Relaxed structures: SiGe

In SiGe, one Ge atom in 16 (site 1 of 2) was replaced by Sb, Pb or Bi. All runs used one cell of 32 atoms, in which the atoms and the lattice relaxed.

Sb substituting for Ge (site 1 of 2) in SiGe (P63mc), 1 in 16, relaxed in PBEsol (GPAW):
{"group": "P3m1", "cell": {"a": 7.894, "c": 12.878}, "sites": [["Ge", "1a", 0, 0, 0.9088], ["Ge", "1b", "1/3", "2/3", 0.8417], ["Ge", "1c", "2/3", "1/3", 0.3386], ["Ge", "3d", 0.0005, 0.5003, 0.9081], ["Ge", "3d", 0.1777, 0.3555, 0.337], ["Ge", "3d", 0.3341, 0.1671, 0.8433], ["Ge", "3d", 0.5026, 0.0051, 0.4113], ["Sb", "1a", 0, 0, 0.4084], ["Si", "1a", 0, 0, 0.0967], ["Si", "1a", 0, 0, 0.6087], ["Si", "1b", "1/3", "2/3", 0.6535], ["Si", "1c", "2/3", "1/3", 0.1506], ["Si", "3d", 0, 0.5, 0.5981], ["Si", "3d", 0.1676, 0.3352, 0.1498], ["Si", "3d", 0.3373, 0.1687, 0.6556], ["Si", "3d", 0.5, 0, 0.0945]]}

Pb substituting for Ge (site 1 of 2) in SiGe (P63mc), 1 in 16, relaxed in PBEsol (GPAW):
{"group": "P3m1", "cell": {"a": 7.89, "c": 12.953}, "sites": [["Ge", "1a", 0, 0, 0.9089], ["Ge", "1b", "1/3", "2/3", 0.8417], ["Ge", "1c", "2/3", "1/3", 0.3405], ["Ge", "3d", 0.0003, 0.5002, 0.9093], ["Ge", "3d", 0.1754, 0.3508, 0.3365], ["Ge", "3d", 0.3353, 0.1677, 0.8433], ["Ge", "3d", 0.5001, 0.0001, 0.4087], ["Pb", "1a", 0, 0, 0.412], ["Si", "1a", 0, 0, 0.0958], ["Si", "1a", 0, 0, 0.6109], ["Si", "1b", "1/3", "2/3", 0.6536], ["Si", "1c", "2/3", "1/3", 0.1522], ["Si", "3d", 0.0006, 0.5003, 0.5956], ["Si", "3d", 0.1679, 0.3358, 0.1507], ["Si", "3d", 0.3369, 0.1684, 0.6564], ["Si", "3d", 0.5002, 0.0003, 0.0943]]}

Bi substituting for Ge (site 1 of 2) in SiGe (P63mc), 1 in 16, relaxed in PBEsol (GPAW):
{"group": "P3m1", "cell": {"a": 7.915, "c": 12.891}, "sites": [["Bi", "1a", 0, 0, 0.4097], ["Ge", "1a", 0, 0, 0.9076], ["Ge", "1b", "1/3", "2/3", 0.8419], ["Ge", "1c", "2/3", "1/3", 0.3384], ["Ge", "3d", 0.0004, 0.5002, 0.9082], ["Ge", "3d", 0.1811, 0.3622, 0.3355], ["Ge", "3d", 0.3353, 0.1676, 0.8438], ["Ge", "3d", 0.5025, 0.0049, 0.411], ["Si", "1a", 0, 0, 0.0962], ["Si", "1a", 0, 0, 0.6151], ["Si", "1b", "1/3", "2/3", 0.6534], ["Si", "1c", "2/3", "1/3", 0.15], ["Si", "3d", 0.0001, 0.5001, 0.5981], ["Si", "3d", 0.168, 0.336, 0.1489], ["Si", "3d", 0.3384, 0.1692, 0.6564], ["Si", "3d", 0.5001, 0.0001, 0.0941]]}
